Relaxed structures from a DFT study of interstitial Cl in AlAs (F-43m)

They can include metastable forms and reference structures, such as a clean host or a free molecule. Learned potentials proposed many of the starting structures, and made any amorphous part.

A periodic cell (Al27As27Cl, charge -1), relaxed in r2SCAN:
55
Lattice="-8.5181 0 8.5181 0 8.5181 8.5181 -8.5181 8.5181 0" pbc="T T T"
Al -0.015 0.019 0.012
Al -2.851 2.848 0.046
Al -5.704 5.699 0.056
Al -2.843 0.051 2.847
Al -8.491 5.7 2.844
Al -5.699 8.498 2.849
Al -0.045 2.844 2.851
Al -5.695 2.851 2.855
Al -2.852 5.694 2.854
As -4.274 4.273 4.277
As -7.117 7.119 4.283
As -9.946 9.947 4.285
Al -5.7 0.053 5.704
Al -8.502 2.851 5.697
Al -2.852 2.851 5.699
Al -5.696 5.696 5.699
Al -0.053 5.697 5.705
Al -8.536 8.524 5.718
Al -2.849 8.5 5.698
As -7.117 4.278 7.12
As -9.966 7.093 7.102
As -4.279 7.119 7.12
As -12.783 9.947 7.123
As -7.109 9.947 7.115
As -9.944 12.78 7.124
Al -5.695 2.849 8.503
Al -8.53 5.713 8.539
Al -2.843 5.698 8.496
Al -11.351 8.524 8.531
Al -5.713 8.523 8.543
Al -8.532 11.344 8.536
As -12.78 12.789 9.823
As -12.784 7.117 9.949
As -4.28 9.948 9.949
As -7.12 12.779 9.946
As -9.948 4.277 9.951
As -7.092 7.089 9.978
As -9.95 9.943 9.957
As -15.626 9.954 9.956
As -9.95 15.63 9.952
Al -8.525 8.522 11.357
Al -11.38 11.383 11.382
Al -14.172 14.178 11.413
As -9.948 7.116 12.788
As -12.792 9.821 12.789
As -7.119 9.948 12.788
As -15.762 12.79 12.802
Cl -12.783 12.778 12.791
As -9.82 12.795 12.782
As -12.79 15.769 12.794
Al -14.197 11.39 14.199
Al -11.405 14.188 14.182
As -9.958 9.958 15.625
As -15.63 15.629 15.631
As -12.801 12.795 15.765

A periodic cell (Al27As27Cl, charge +1), relaxed in r2SCAN:
55
Lattice="-8.5181 0 8.5181 0 8.5181 8.5181 -8.5181 8.5181 0" pbc="T T T"
Al -0.212 0.03 0.213
Al -2.776 0.298 2.779
Al -5.697 2.845 2.878
Al -2.852 5.666 2.854
Al -5.702 8.482 2.863
As -4.278 4.255 4.277
As -7.118 7.064 4.278
As -9.884 10.024 4.313
Al -2.88 2.846 5.698
Al -5.704 5.646 5.703
Al -8.507 8.508 5.684
Al -2.864 8.484 5.702
Al -8.542 14.188 5.702
Al -6.11 0.284 6.111
As -7.114 4.212 7.116
As -9.929 7.079 7.074
As -4.278 7.064 7.116
As -12.779 9.921 7.14
As -7.085 9.942 7.084
As -9.939 12.733 7.105
Al -11.382 2.906 8.491
Al -8.517 5.659 8.521
Al -11.373 8.446 8.522
Al -5.683 8.509 8.504
Al -14.247 11.281 8.53
Al -8.524 11.307 8.522
Al -11.404 14.11 8.49
Al -5.698 14.183 8.542
As -9.945 4.271 9.948
As -7.071 7.082 9.93
As -9.919 9.85 9.919
As -4.31 10.021 9.884
As -12.757 12.606 9.865
As -7.108 12.732 9.937
As -12.8 7.074 9.956
As -15.668 9.918 10.003
As -10.081 15.479 10.081
Al -14.126 14.086 11.18
Al -11.342 11.243 11.343
Al -8.487 2.911 11.39
Al -8.521 8.448 11.374
Al -8.491 14.11 11.402
As -12.154 15.297 12.161
As -9.955 7.076 12.801
As -12.79 9.898 12.787
As -7.137 9.92 12.778
As -9.86 12.604 12.757
As -15.561 12.837 12.773
Cl -13.844 15.446 13.863
Al -11.175 14.078 14.131
Al -8.525 11.281 14.246
Al -14.18 11.359 14.182
As -12.766 12.829 15.566
As -9.999 9.917 15.665
As -15.893 15.598 15.898

A periodic cell (Al27As27Cl, atomic moments summing to 0.3 μB), relaxed in r2SCAN:
55
Lattice="-8.5181 0 8.5181 0 8.5181 8.5181 -8.5181 8.5181 0" pbc="T T T"
Al -0.19 0.017 0.191
Al -2.78 0.237 2.782
Al -2.84 5.675 2.838
Al -5.677 2.835 2.851
Al -5.701 8.488 2.851
As -4.258 4.254 4.258
As -7.112 7.063 4.263
As -9.874 10.005 4.285
Al -8.428 2.692 5.749
Al -2.847 2.837 5.678
Al -5.685 5.657 5.687
Al -8.504 8.502 5.677
Al -2.852 8.489 5.698
Al -8.553 14.17 5.707
Al -6.3 0.475 6.301
As -7.091 4.245 7.094
As -9.926 7.076 7.073
As -4.261 7.064 7.111
As -12.714 9.913 7.079
As -7.088 9.937 7.09
As -9.95 12.73 7.108
Al -5.746 2.693 8.434
Al -11.372 2.897 8.48
Al -8.496 5.666 8.5
Al -11.364 8.472 8.502
Al -5.674 8.502 8.504
Al -8.528 11.311 8.53
Al -11.413 14.1 8.514
Al -5.709 14.17 8.551
As -12.802 12.584 9.845
As -9.93 4.276 9.932
As -12.795 7.083 9.936
As -7.069 7.077 9.929
As -9.928 9.859 9.929
As -4.284 10.003 9.876
As -15.663 9.914 9.99
As -7.108 12.731 9.954
As -10.068 15.485 10.071
Al -14.134 14.079 11.196
Al -11.344 11.274 11.348
Al -8.477 2.9 11.376
Al -8.501 8.471 11.364
Al -8.513 14.099 11.417
As -12.261 15.317 12.27
As -7.08 9.908 12.713
As -9.938 7.082 12.792
As -12.789 9.902 12.786
As -9.842 12.581 12.808
As -15.569 12.833 12.778
Cl -13.93 15.58 13.939
Al -11.192 14.074 14.143
Al -14.185 11.357 14.186
As -12.776 12.828 15.574
As -9.991 9.912 15.662
As -15.919 15.525 15.914

A periodic cell (Al27As27Cl, charge +1), relaxed in r2SCAN:
55
Lattice="-8.5181 0 8.5181 0 8.5181 8.5181 -8.5181 8.5181 0" pbc="T T T"
Al -2.79 5.614 2.868
As -6.437 6.818 3.561
As -4.166 4.118 4.224
As -9.959 9.966 4.251
Cl -8.227 6.943 5.199
Al -8.486 2.867 5.636
Al -5.481 5.616 5.575
Al -14.199 8.514 5.686
Al -11.35 11.319 5.72
Al -8.52 14.191 5.69
Al -8.918 8.799 6.073
As -7.088 4.372 7
As -4.226 7.112 7.053
As -7.074 9.919 7.101
As -12.83 9.958 7.134
As -9.933 12.763 7.105
As -10.206 7.103 7.351
Al -5.699 2.968 8.449
Al -8.496 0.012 8.483
Al -8.523 5.706 8.522
Al -2.817 5.693 8.507
Al -5.665 8.472 8.509
Al -8.551 11.285 8.494
Al -5.711 14.119 8.474
Al -11.561 8.574 8.705
As -15.655 10.074 9.844
As -7.071 12.612 9.839
As -9.925 4.246 9.915
As -7.104 7.109 9.94
As -4.217 9.883 9.905
As -12.766 12.817 9.923
As -9.888 15.633 9.916
As -9.977 9.936 9.974
As -12.913 6.976 10.07
Al -8.432 14.105 11.157
Al -5.665 5.698 11.348
Al -14.126 8.875 11.261
Al -5.644 11.271 11.326
Al -8.516 2.881 11.379
Al -8.525 8.513 11.363
Al -11.313 11.446 11.358
Al -11.335 17.002 11.362
As -9.873 12.845 12.739
As -9.932 7.086 12.775
As -7.089 9.924 12.768
As -12.7 10.043 12.806
As -15.61 12.81 12.774
As -12.775 15.627 12.784
Al -11.315 8.533 14.182
Al -14.217 11.383 14.184
Al -11.367 14.202 14.191
As -9.897 9.97 15.585
As -12.763 12.752 15.601
As -15.605 15.604 15.617
Al -11.341 11.333 17.02

A periodic cell (Al64As64Cl, charge -1), relaxed in r2SCAN:
129
Lattice="-11.3574 0 11.3574 0 11.3574 11.3574 -11.3574 11.3574 0" pbc="T T T"
Al -5.671 5.668 0.047
Al -8.532 8.529 0.051
As -4.255 4.257 4.254
As -7.099 7.099 4.259
As -9.942 9.944 4.254
As -12.777 12.78 4.257
Al -5.667 0.051 5.667
Al -5.676 5.675 5.675
Al -0.048 5.667 5.67
Al -14.144 8.529 5.665
Al -8.522 8.522 5.675
Al -11.36 11.36 5.682
Al -8.529 14.147 5.668
Al -14.196 14.195 5.682
As -7.099 4.261 7.098
As -9.937 7.099 7.098
As -4.26 7.099 7.099
As -7.099 9.938 7.098
As -12.764 9.954 7.102
As -15.601 12.791 7.104
As -9.953 12.764 7.102
As -12.791 15.602 7.103
Al -8.529 0.051 8.53
Al -14.149 5.669 8.525
Al -8.522 5.675 8.521
Al -11.357 8.52 8.52
Al -5.675 8.521 8.521
Al -0.052 8.528 8.531
Al -14.202 11.351 8.527
Al -8.521 11.356 8.521
Al -5.669 14.148 8.527
Al -17.034 14.197 8.52
Al -11.355 14.198 8.526
Al -14.198 17.032 8.521
As -9.942 4.256 9.942
As -7.098 7.099 9.937
As -15.624 9.932 9.93
As -9.941 9.941 9.941
As -4.255 9.943 9.941
As -12.777 12.775 9.935
As -15.613 15.612 9.941
As -9.938 15.617 9.936
As -12.765 7.103 9.951
As -18.45 12.791 9.952
As -7.102 12.765 9.951
As -12.791 18.451 9.954
Al -11.359 5.684 11.359
Al -14.202 8.526 11.352
Al -8.52 8.519 11.357
Al -17.027 11.351 11.353
Al -11.362 11.359 11.363
Al -5.683 11.359 11.359
Al -19.871 14.195 11.359
Al -14.192 14.188 11.362
Al -8.526 14.198 11.354
Al -17.033 17.032 11.356
Al -11.355 17.025 11.355
Al -14.195 19.872 11.359
As -12.778 4.261 12.776
As -15.604 7.103 12.788
As -9.951 7.103 12.765
As -12.777 9.933 12.777
As -18.452 9.953 12.789
As -7.103 9.953 12.764
As -21.297 12.78 12.777
As -15.618 12.775 12.777
As -9.935 12.775 12.777
As -4.259 12.78 12.775
As -18.451 15.602 12.763
As -12.777 15.615 12.777
As -7.103 15.602 12.79
As -15.6 18.451 12.762
As -9.954 18.451 12.79
As -12.778 21.299 12.777
Al -8.526 5.667 14.147
Al -5.665 8.528 14.144
Al -11.354 2.846 14.201
Al -14.195 5.684 14.194
Al -17.034 8.52 14.197
Al -11.351 8.526 14.203
Al -19.872 11.36 14.193
Al -14.19 11.359 14.191
Al -8.527 11.35 14.203
Al -2.844 11.355 14.2
Al -17.027 14.198 14.199
Al -11.361 14.188 14.192
Al -5.684 14.195 14.195
Al -14.199 17.026 14.199
Al -8.521 17.033 14.198
Al -11.36 19.872 14.194
As -18.452 18.457 15.46
As -12.789 7.103 15.603
As -15.613 9.941 15.612
As -9.929 9.93 15.626
As -18.452 12.764 15.601
As -12.777 12.775 15.618
As -7.104 12.79 15.601
As -21.291 15.622 15.619
As -15.617 15.617 15.616
As -9.942 15.612 15.612
As -12.763 18.451 15.599
As -15.619 21.294 15.618
Al -14.197 8.519 17.034
Al -17.034 11.356 17.033
Al -11.352 11.351 17.027
Al -14.199 14.198 17.028
Al -8.52 14.197 17.034
Al -11.356 17.033 17.033
Al -17.055 17.057 17.054
Al -19.845 19.847 17.065
As -9.953 12.79 18.45
As -12.789 9.953 18.451
As -15.602 12.764 18.451
As -18.457 15.464 18.454
As -12.764 15.603 18.451
As -21.45 18.456 18.459
Cl -18.455 18.454 18.455
As -15.462 18.458 18.451
As -18.456 21.453 18.456
Al -17.065 19.85 19.847
Al -14.195 11.359 19.87
Al -11.359 14.195 19.87
Al -19.857 17.057 19.856
As -12.779 12.78 21.295
As -15.621 15.622 21.29
As -21.294 21.295 21.293
As -18.461 18.458 21.449
Al -11.354 11.356 22.71
Al -14.202 14.204 22.709

A periodic cell (Al64As64Cl, charge +1), relaxed in r2SCAN:
129
Lattice="-11.3574 0 11.3574 0 11.3574 11.3574 -11.3574 11.3574 0" pbc="T T T"
Al -2.883 2.848 0.038
Al -8.532 8.535 0.012
Al -0.178 0.075 0.18
Al -5.692 2.888 2.826
Al -8.523 5.678 2.844
Al -11.348 8.502 2.849
Al -5.686 8.517 2.846
Al -2.889 0 2.889
Al -0.038 2.848 2.884
Al -2.849 5.696 2.85
Al -8.54 11.355 2.855
As -4.27 4.278 4.27
As -7.112 7.104 4.263
As -9.95 9.93 4.269
As -12.809 12.77 4.292
Al -5.562 0.196 5.562
Al -8.52 2.871 5.706
Al -2.825 2.888 5.693
Al -5.685 5.699 5.686
Al -8.526 8.516 5.69
Al -2.845 8.518 5.687
Al -11.367 11.349 5.689
Al -5.684 11.343 5.684
Al -8.524 14.176 5.683
As -7.111 4.289 7.112
As -9.948 7.093 7.103
As -4.263 7.104 7.113
As -12.782 9.919 7.1
As -7.104 9.931 7.105
As -15.59 12.832 7.132
As -9.944 12.764 7.104
As -12.755 15.644 7.112
Al -11.407 2.865 8.548
Al -5.706 2.871 8.521
Al -8.54 5.686 8.541
Al -11.364 8.503 8.529
Al -5.689 8.516 8.527
Al -0.011 8.536 8.533
Al -14.185 11.349 8.514
Al -8.523 11.345 8.523
Al -2.854 11.355 8.54
Al -11.35 14.197 8.518
Al -5.682 14.176 8.524
Al -14.2 17.035 8.523
Al -8.945 0.359 8.944
As -12.785 7.083 9.945
As -7.103 7.093 9.948
As -15.627 9.928 9.905
As -9.939 9.923 9.94
As -12.769 12.77 9.931
As -7.104 12.764 9.944
As -15.615 15.607 9.94
As -9.926 15.624 9.927
As -12.771 18.447 9.936
As -9.958 4.26 9.959
As -4.268 9.931 9.95
As -18.459 12.834 10.003
Al -2.848 8.502 11.348
Al -8.547 2.865 11.408
Al -11.38 5.675 11.381
Al -14.203 8.512 11.354
Al -8.528 8.503 11.365
Al -17.058 11.321 11.356
Al -11.353 11.347 11.354
Al -5.688 11.349 11.368
Al -14.194 14.177 11.351
Al -8.517 14.197 11.35
Al -17.04 17.019 11.351
Al -11.352 17.025 11.352
As -12.802 4.259 12.802
As -15.63 7.106 12.776
As -9.944 7.084 12.786
As -18.475 9.937 12.791
As -12.771 9.924 12.771
As -7.099 9.919 12.782
As -15.613 12.738 12.753
As -21.327 12.801 12.827
As -9.931 12.77 12.769
As -4.291 12.771 12.809
As -18.437 15.582 12.77
As -12.764 15.592 12.764
As -7.112 15.643 12.756
As -15.597 18.419 12.757
As -9.936 18.447 12.771
As -12.873 21.26 12.873
Al -19.907 16.944 14.145
Al -11.353 8.512 14.204
Al -14.191 11.333 14.191
Al -8.513 11.348 14.184
Al -17.03 14.145 14.184
Al -11.35 14.176 14.194
Al -14.182 17 14.183
Al -17.039 19.816 14.151
As -18.41 18.286 15.492
As -12.775 7.107 15.631
As -15.619 9.933 15.619
As -9.904 9.929 15.627
As -12.752 12.738 15.613
As -18.46 12.761 15.62
As -7.131 12.832 15.589
As -15.584 15.549 15.584
As -21.312 15.606 15.642
As -9.94 15.607 15.615
As -12.757 18.419 15.597
As -15.644 21.211 15.644
Al -19.815 19.714 16.83
Al -14.183 14.144 17.031
Al -17.005 16.939 17.007
Al -11.351 17.02 17.041
Al -14.151 19.816 17.039
Al -11.355 11.322 17.058
Al -22.696 17.063 17.055
As -17.861 20.91 17.863
As -12.77 15.582 18.437
As -15.491 18.286 18.41
As -21.249 18.5 18.447
As -12.789 9.937 18.476
As -15.62 12.76 18.461
As -10.002 12.835 18.459
As -18.453 15.592 18.453
Cl -19.479 21.217 19.484
Al -16.829 19.712 19.818
Al -14.144 16.944 19.907
Al -19.858 17.036 19.859
As -12.826 12.801 21.327
As -15.642 15.606 21.312
As -18.445 18.497 21.251
As -21.535 21.325 21.537
Al -17.053 17.062 22.698

A periodic cell (Al64As64Cl, atomic moments summing to 0.3 μB), relaxed in r2SCAN:
129
Lattice="-11.3574 0 11.3574 0 11.3574 11.3574 -11.3574 11.3574 0" pbc="T T T"
Al -0.155 0.07 0.158
Al -5.684 2.873 2.834
Al -5.686 8.519 2.842
Al -8.527 5.674 2.855
Al -8.542 11.349 2.856
Al -14.243 11.355 2.887
Al -11.383 14.204 2.884
As -4.261 4.278 4.263
As -7.105 7.101 4.264
As -9.954 9.924 4.272
As -12.805 12.772 4.285
Al -5.583 0.151 5.585
Al -8.52 2.861 5.691
Al -2.832 2.874 5.687
Al -5.681 5.69 5.683
Al -8.528 8.507 5.688
Al -2.84 8.519 5.688
Al -11.369 11.348 5.687
Al -5.684 11.343 5.686
Al -8.527 14.179 5.684
As -7.104 4.275 7.106
As -9.948 7.086 7.103
As -4.262 7.101 7.105
As -12.784 9.922 7.104
As -7.106 9.927 7.108
As -15.593 12.818 7.122
As -9.947 12.766 7.107
As -12.766 15.637 7.109
Al -5.688 2.862 8.523
Al -8.532 5.68 8.534
Al -2.853 5.674 8.529
Al -11.362 8.501 8.526
Al -5.686 8.507 8.529
Al -14.193 11.348 8.517
Al -8.524 11.346 8.526
Al -2.854 11.349 8.544
Al -11.358 14.197 8.521
Al -5.682 14.178 8.528
Al -11.386 19.87 8.548
Al -11.351 2.812 8.559
Al -9.119 0.52 9.12
As -12.784 7.086 9.944
As -7.101 7.087 9.949
As -15.627 9.925 9.913
As -9.941 9.923 9.943
As -12.776 12.77 9.936
As -7.105 12.766 9.949
As -15.619 15.612 9.945
As -9.936 15.62 9.937
As -12.792 18.432 9.947
As -9.949 4.268 9.952
As -4.27 9.923 9.955
As -18.412 12.829 9.981
Al -8.555 2.813 11.356
Al -11.367 5.677 11.369
Al -14.203 8.512 11.353
Al -8.524 8.501 11.363
Al -17.052 11.334 11.351
Al -11.355 11.349 11.357
Al -5.685 11.347 11.371
Al -14.205 14.178 11.356
Al -8.52 14.197 11.36
Al -2.882 14.204 11.384
Al -17.056 17.006 11.368
Al -11.364 17.021 11.366
Al -14.215 19.851 11.368
Al -8.546 19.871 11.386
As -12.789 4.257 12.791
As -15.625 7.105 12.777
As -9.942 7.086 12.786
As -18.474 9.937 12.783
As -12.772 9.926 12.774
As -7.102 9.921 12.785
As -15.618 12.743 12.766
As -21.323 12.797 12.833
As -9.935 12.77 12.778
As -4.283 12.772 12.805
As -18.474 15.565 12.761
As -12.776 15.587 12.777
As -7.108 15.636 12.769
As -15.617 18.417 12.775
As -9.946 18.433 12.794
As -12.862 21.265 12.863
Al -14.198 5.692 14.2
Al -11.35 8.512 14.204
Al -14.194 11.342 14.196
Al -8.515 11.348 14.194
Al -17.046 14.157 14.182
Al -11.354 14.178 14.207
Al -19.897 16.956 14.153
Al -14.197 17 14.199
Al -17.043 19.83 14.176
Al -11.367 19.852 14.216
As -18.427 18.313 15.52
As -12.775 7.105 15.626
As -15.618 9.932 15.619
As -9.911 9.925 15.628
As -12.764 12.743 15.62
As -18.465 12.76 15.623
As -7.121 12.818 15.594
As -21.31 15.616 15.644
As -15.6 15.55 15.602
As -9.944 15.611 15.622
As -12.772 18.417 15.619
As -15.634 21.239 15.636
Al -19.837 19.732 16.877
Al -14.18 14.156 17.049
Al -17.017 16.957 17.02
Al -14.173 19.83 17.045
Al -11.349 11.333 17.053
Al -11.366 17.004 17.059
Al -22.703 17.062 17.058
As -17.95 20.923 17.954
As -9.98 12.828 18.413
As -15.517 18.312 18.429
As -12.782 9.937 18.475
As -15.622 12.759 18.466
As -18.462 15.596 18.463
As -12.759 15.562 18.478
As -21.267 18.49 18.461
Cl -19.564 21.33 19.567
Al -16.874 19.73 19.84
Al -19.87 17.036 19.872
Al -14.15 16.955 19.899
As -12.831 12.796 21.325
As -15.642 15.615 21.311
As -18.459 18.489 21.27
As -21.564 21.249 21.564
Al -17.055 17.061 22.705

A periodic cell (Al64As64Cl, charge +1), relaxed in r2SCAN:
129
Lattice="-11.3574 0 11.3574 0 11.3574 11.3574 -11.3574 11.3574 0" pbc="T T T"
Al -2.795 5.624 2.84
Al -11.356 14.183 2.841
As -6.522 6.705 3.676
As -4.138 4.093 4.208
As -12.779 12.748 4.236
As -10.01 10.005 4.257
Cl -8.149 7.029 5.27
Al -5.476 5.515 5.621
Al -11.374 5.698 5.689
Al -11.415 11.393 5.702
Al -14.15 14.109 5.706
Al -8.546 14.207 5.697
Al -11.37 17.022 5.687
Al -8.954 8.89 6.105
As -7.091 4.3 7.053
As -4.274 7.089 7.066
As -12.834 9.969 7.125
As -15.646 12.771 7.111
As -9.966 12.784 7.117
As -12.793 15.603 7.102
As -7.104 10.001 7.159
As -10.181 7.131 7.335
Al -5.699 2.865 8.502
Al -8.535 5.699 8.526
Al -2.85 5.673 8.515
Al -5.704 8.485 8.515
Al -0.003 8.509 8.515
Al -2.842 11.339 8.508
Al -11.386 14.198 8.54
Al -5.689 14.183 8.509
Al -8.533 17.022 8.524
Al -14.246 11.373 8.554
Al -8.551 11.39 8.565
Al -11.535 8.601 8.689
As -9.941 4.253 9.927
As -7.12 7.1 9.948
As -4.259 9.902 9.912
As -7.086 12.748 9.929
As -18.473 12.801 9.915
As -15.635 15.627 9.935
As -9.949 15.603 9.946
As -12.777 18.443 9.932
As -12.867 7.073 10.023
As -15.653 9.934 9.965
As -9.972 9.969 9.987
As -12.807 12.784 9.96
Al -5.678 11.311 11.339
Al -17.054 11.404 11.345
Al -8.552 14.109 11.304
Al -2.829 14.162 11.34
Al -5.684 16.982 11.306
Al -8.527 2.84 11.357
Al -11.352 5.667 11.361
Al -5.691 5.679 11.363
Al -14.245 8.525 11.401
Al -8.541 8.519 11.369
Al -11.401 11.373 11.401
Al -14.213 14.218 11.367
Al -11.359 17.03 11.364
Al -14.197 19.854 11.35
Al -11.355 22.697 11.351
As -7.053 15.449 12.648
As -4.232 12.712 12.742
As -12.762 4.225 12.753
As -15.636 7.021 12.79
As -9.954 7.096 12.783
As -12.811 9.936 12.809
As -7.107 9.927 12.777
As -18.493 9.988 12.752
As -21.303 12.771 12.77
As -15.632 12.799 12.785
As -9.957 12.771 12.8
As -18.475 15.622 12.778
As -12.781 15.627 12.789
As -9.91 18.448 12.786
As -15.625 18.454 12.778
As -12.758 21.259 12.768
Al -8.466 16.868 13.985
Al -16.922 8.7 14.077
Al -8.531 5.679 14.204
Al -11.371 8.511 14.205
Al -8.527 11.341 14.199
Al -19.882 11.394 14.218
Al -14.19 11.407 14.21
Al -5.651 14.103 14.164
Al -17.047 14.219 14.2
Al -11.347 14.222 14.211
Al -14.209 17.037 14.201
Al -11.361 19.843 14.215
Al -17.046 19.865 14.199
Al -14.186 22.667 14.186
As -12.787 7.083 15.618
As -9.946 9.926 15.619
As -15.598 9.99 15.648
As -18.474 12.809 15.625
As -12.76 12.802 15.628
As -7.1 12.757 15.612
As -21.311 15.614 15.618
As -15.625 15.623 15.627
As -9.9 15.656 15.603
As -18.467 18.453 15.621
As -12.794 18.457 15.63
As -15.624 21.285 15.617
Al -14.191 8.511 17.032
Al -17.065 11.396 17.035
Al -11.353 11.357 17.034
Al -14.204 14.198 17.037
Al -8.506 14.198 17.018
Al -17.05 17.036 17.042
Al -19.888 19.864 17.042
Al -17.045 22.698 17.039
Al -14.216 19.877 17.051
As -12.774 9.932 18.447
As -9.929 12.784 18.441
As -15.618 12.773 18.456
As -18.466 15.613 18.463
As -12.775 15.609 18.452
As -21.305 18.442 18.459
As -15.628 18.452 18.464
As -18.464 21.283 18.458
Al -8.521 11.357 19.866
Al -11.355 14.185 19.866
Al -14.206 17.025 19.864
Al -17.05 19.867 19.883
As -12.769 12.754 21.278
As -15.6 15.582 21.271
As -18.464 18.44 21.297
As -21.293 21.289 21.285
Al -19.877 19.868 22.702

A periodic cell (Al27As27Cl, charge +1), relaxed in r2SCAN:
55
Lattice="-8.5181 0 8.5181 0 8.5181 8.5181 -8.5181 8.5181 0" pbc="T T T"
Al -5.662 5.689 0.038
Al -5.681 2.869 2.844
Al -8.52 5.71 2.843
Al -2.821 5.662 2.874
Al -5.673 8.52 2.864
Al -8.688 11.154 2.909
As -4.273 4.278 4.281
As -7.111 7.127 4.275
As -10.108 9.838 4.324
As -7.456 12.189 4.839
Al -2.934 2.824 5.729
Al -8.497 2.86 5.691
Al -11.336 5.685 5.678
Al -5.686 5.707 5.687
Al -8.568 8.495 5.683
Al -8.615 14.151 5.871
As -4.234 7.158 7.043
As -7.191 10.048 7.022
As -7.1 4.294 7.115
As -9.961 7.105 7.133
As -12.841 9.93 7.162
As -10.057 12.752 7.189
Al -5.621 8.703 8.34
Al -11.301 2.847 8.543
Al -8.509 5.701 8.531
Al -2.857 5.739 8.516
Al -17.014 8.534 8.54
Al -5.719 2.88 8.556
Al -11.38 8.526 8.552
Al -8.557 11.391 8.573
As -7.075 7.364 9.694
As -4.262 9.989 9.919
As -12.728 12.803 9.908
As -7.105 12.802 9.948
As -9.943 15.648 9.943
As -9.909 4.241 9.988
As -12.762 7.095 9.985
As -9.948 9.939 9.966
As -15.62 9.959 9.999
Al -5.353 6.121 10.948
Al -8.473 8.546 11.348
Al -2.9 8.505 11.337
Al -11.317 11.403 11.369
Cl -7.191 5.134 11.6
As -9.841 7.047 12.778
As -12.693 9.917 12.751
As -7.088 9.964 12.782
As -9.912 12.807 12.792
As -12.785 15.648 12.816
Al -11.254 8.504 14.169
Al -5.719 8.535 14.217
Al -13.965 11.278 14.283
As -9.899 9.951 15.624
As -15.609 15.598 15.645
As -12.718 12.81 15.667

A periodic cell (Al27As27Cl, charge +1), relaxed in HSE06:
55
Lattice="-8.5181 0 8.5181 0 8.5181 8.5181 -8.5181 8.5181 0" pbc="T T T"
Al -0.217 0.025 0.218
Al -2.774 0.3 2.776
Al -2.846 5.663 2.848
Al -5.693 2.85 2.877
Al -5.705 8.49 2.862
As -4.277 4.266 4.275
As -7.113 7.064 4.273
As -9.881 10.019 4.323
Al -11.172 5.556 5.617
Al -2.88 2.851 5.695
Al -5.707 5.648 5.707
Al -8.5 8.501 5.686
Al -2.86 8.49 5.705
Al -8.538 14.19 5.698
Al -6.11 0.28 6.11
As -7.118 4.217 7.12
As -9.934 7.083 7.075
As -4.273 7.064 7.111
As -12.771 9.918 7.136
As -7.085 9.943 7.085
As -9.935 12.737 7.103
Al -11.389 2.909 8.491
Al -8.52 5.666 8.523
Al -11.376 8.444 8.529
Al -5.685 8.501 8.499
Al -14.249 11.275 8.521
Al -8.524 11.308 8.523
Al -11.404 14.11 8.491
Al -5.692 14.185 8.54
As -9.94 4.265 9.945
As -7.073 7.084 9.936
As -9.922 9.854 9.922
As -4.319 10.017 9.88
As -12.76 12.601 9.858
As -7.105 12.737 9.933
As -12.805 7.075 9.964
As -15.673 9.922 9.999
As -10.088 15.475 10.088
Al -14.129 14.08 11.176
Al -11.345 11.247 11.346
Al -8.487 2.911 11.396
Al -8.528 8.446 11.377
Al -8.491 14.11 11.403
As -12.159 15.295 12.167
As -9.962 7.075 12.805
As -12.788 9.899 12.788
As -7.134 9.919 12.771
As -9.855 12.599 12.759
As -15.555 12.839 12.776
Cl -13.839 15.448 13.852
Al -8.518 11.276 14.249
Al -14.181 11.355 14.181
As -12.772 12.83 15.558
As -9.997 9.922 15.671
As -15.891 15.594 15.897

A periodic cell (Al27As27Cl, net moment 1 μB), relaxed in HSE06:
55
Lattice="-8.5181 0 8.5181 0 8.5181 8.5181 -8.5181 8.5181 0" pbc="T T T"
Al -0.188 0.011 0.188
Al -2.776 0.232 2.778
Al -5.707 8.498 2.848
Al -5.679 2.842 2.853
As -4.256 4.263 4.257
As -7.104 7.061 4.26
As -9.875 10.001 4.295
Al -8.429 2.699 5.744
Al -2.848 2.844 5.68
Al -5.689 5.652 5.691
Al -8.497 8.495 5.678
Al -2.849 8.497 5.706
Al -8.553 14.174 5.699
Al -6.3 0.469 6.301
As -7.097 4.242 7.103
As -9.931 7.078 7.073
As -4.26 7.061 7.104
As -12.715 9.914 7.08
As -7.088 9.938 7.089
As -9.941 12.734 7.106
Al -5.741 2.699 8.436
Al -8.502 5.668 8.505
Al -11.368 8.47 8.507
Al -5.676 8.495 8.498
Al -8.529 11.309 8.531
Al -11.41 14.102 8.51
Al -5.701 14.175 8.552
As -12.797 12.59 9.843
As -9.928 4.263 9.93
As -12.797 7.088 9.948
As -7.069 7.078 9.932
As -9.934 9.861 9.934
As -4.293 10 9.877
As -7.106 12.736 9.946
As -15.667 9.921 9.98
As -10.069 15.482 10.07
Al -14.138 14.071 11.194
Al -11.346 11.282 11.349
Al -11.352 5.672 11.351
Al -8.507 8.467 11.367
Al -16.994 11.415 11.383
Al -8.511 14.102 11.414
As -12.274 15.316 12.284
As -7.082 9.908 12.714
As -9.95 7.087 12.795
As -12.782 9.898 12.78
As -9.84 12.585 12.803
As -15.564 12.83 12.786
Cl -13.922 15.578 13.93
Al -11.191 14.065 14.147
Al -14.181 11.347 14.181
As -12.785 12.825 15.569
As -9.98 9.92 15.664
As -15.914 15.516 15.908
Al -11.378 11.413 16.997
